Relaxed structures: Cd4Co

Biaxial strain was applied to Cd4Co in the (001) plane. Positive strain is tensile. The atoms and the rest of the lattice relaxed, so that the only stress is the imposed one.

Cd4Co (I4/m), relaxed in PBEsol (our DFT code):
{"group": "I4/m", "cell": {"a": 7.748, "c": 3.008}, "sites": [["Cd", "8h", 0.0709, 0.7277, 0.5], ["Co", "2a", 0, 0, 0]]}

Cd4Co (I4/m), relaxed in vdW-DF3-opt2 (Quantum ESPRESSO):
{"group": "I4/m", "cell": {"a": 7.924, "c": 3.007}, "sites": [["Cd", "8h", 0.0627, 0.7295, 0.5], ["Co", "2a", 0, 0, 0]]}

Cd4Co (I4/m), relaxed in HSEsol (our DFT code):
{"group": "I4/m", "cell": {"a": 7.726, "c": 3.009}, "sites": [["Cd", "8h", 0.0731, 0.7294, 0.5], ["Co", "2a", 0, 0, 0]]}

Cd4Co (I4/m), relaxed in HSE06 (our DFT code):
{"group": "I4/m", "cell": {"a": 7.891, "c": 3.04}, "sites": [["Cd", "8h", 0.0702, 0.7311, 0.5], ["Co", "2a", 0, 0, 0]]}

Cd4Co (I4/m), +0.75% biaxial strain in the (001) plane, relaxed in PBEsol (our DFT code):
{"group": "I4/m", "cell": {"a": 7.806, "c": 2.987}, "sites": [["Cd", "8h", 0.0689, 0.7284, 0.5], ["Co", "2a", 0, 0, 0]]}

Cd4Co (I4/m), +0.75% biaxial strain in the (001) plane, relaxed in r2SCAN (our DFT code):
{"group": "I4/m", "cell": {"a": 7.938, "c": 3.003}, "sites": [["Cd", "8h", 0.0585, 0.7303, 0.5], ["Co", "2a", 0, 0, 0]]}

Cd4Co (I4/m), +0.75% biaxial strain in the (001) plane, relaxed in HSEsol (our DFT code):
{"group": "I4/m", "cell": {"a": 7.784, "c": 2.991}, "sites": [["Cd", "8h", 0.0716, 0.7303, 0.5], ["Co", "2a", 0, 0, 0]]}

Cd4Co (I4/m), +1.5% biaxial strain in the (001) plane, relaxed in PBEsol (our DFT code):
{"group": "I4/m", "cell": {"a": 7.864, "c": 2.968}, "sites": [["Cd", "8h", 0.0666, 0.7292, 0.5], ["Co", "2a", 0, 0, 0]]}

Cd4Co (I4/m), +1.5% biaxial strain in the (001) plane, relaxed in HSEsol (our DFT code):
{"group": "I4/m", "cell": {"a": 7.842, "c": 2.975}, "sites": [["Cd", "8h", 0.0696, 0.7311, 0.5], ["Co", "2a", 0, 0, 0]]}

Cd4Co (I4/m), +2.25% biaxial strain in the (001) plane, relaxed in PBEsol (our DFT code):
{"group": "I4/m", "cell": {"a": 7.922, "c": 2.953}, "sites": [["Cd", "8h", 0.0629, 0.7299, 0.5], ["Co", "2a", 0, 0, 0]]}

Cd4Co (I4/m), +2.25% biaxial strain in the (001) plane, relaxed in HSEsol (our DFT code):
{"group": "I4/m", "cell": {"a": 7.9, "c": 2.96}, "sites": [["Cd", "8h", 0.0677, 0.7318, 0.5], ["Co", "2a", 0, 0, 0]]}

Cd4Co (I4/m), +2.25% biaxial strain in the (001) plane, relaxed in HSE06 (our DFT code):
{"group": "I4/m", "cell": {"a": 8.068, "c": 2.995}, "sites": [["Cd", "8h", 0.0635, 0.7333, 0.5], ["Co", "2a", 0, 0, 0]]}

Cd4Co (I4/m), +2.25% biaxial strain in the (001) plane, other dimensions held, relaxed in PBEsol (our DFT code):
{"group": "I4/m", "cell": {"a": 7.922, "c": 3.008}, "sites": [["Cd", "8h", 0.0594, 0.7302, 0.5], ["Co", "2a", 0, 0, 0]]}

Cd4Co (I4/m), +2.25% biaxial strain in the (001) plane, other dimensions held, relaxed in HSEsol (our DFT code):
{"group": "I4/m", "cell": {"a": 7.9, "c": 3.01}, "sites": [["Cd", "8h", 0.0664, 0.7322, 0.5], ["Co", "2a", 0, 0, 0]]}
